Relaxed structures: HfZrO4

The amount of Bi in HfZrO4 was varied, by putting it in place of one Hf atom in cells of 48 and 24 atoms. In each cell the atoms and the lattice relaxed.

Bi substituting for Hf in HfZrO4 (P-4m2), 12.5% Bi, spin-polarized, relaxed in PBEsol:
{"group": "I-42m", "cell": {"a": 10.162, "c": 10.41}, "sites": [["Bi", "2a", 0, 0, 0], ["Hf", "2b", 0, 0, 0.5], ["Hf", "4c", 0, 0.5, 0], ["Hf", "8i", 0.2482, 0.2482, 0.4975], ["O", "8i", 0.1223, 0.1223, 0.3512], ["O", "8i", 0.1259, 0.1259, 0.5982], ["O", "8i", 0.1305, 0.1305, 0.8463], ["O", "8i", 0.1313, 0.1313, 0.1067], ["O", "16j", 0.1207, 0.3779, 0.1498], ["O", "16j", 0.1235, 0.3722, 0.4014], ["Zr", "16j", 0.0001, 0.2516, 0.2522]]}

Bi substituting for Hf in HfZrO4 (P-4m2), 25% Bi, spin-polarized, relaxed in PBEsol:
{"group": "I-4m2", "cell": {"a": 7.221, "c": 10.483}, "sites": [["Bi", "2a", 0, 0, 0], ["Hf", "2b", 0, 0, 0.5], ["Hf", "4f", 0, 0.5, 0.5061], ["O", "8i", 0, 0.2374, 0.3482], ["O", "8i", 0, 0.2514, 0.5966], ["O", "8i", 0, 0.2564, 0.8472], ["O", "8i", 0, 0.2648, 0.1057], ["Zr", "8h", 0.2486, 0.2514, 0.25]]}
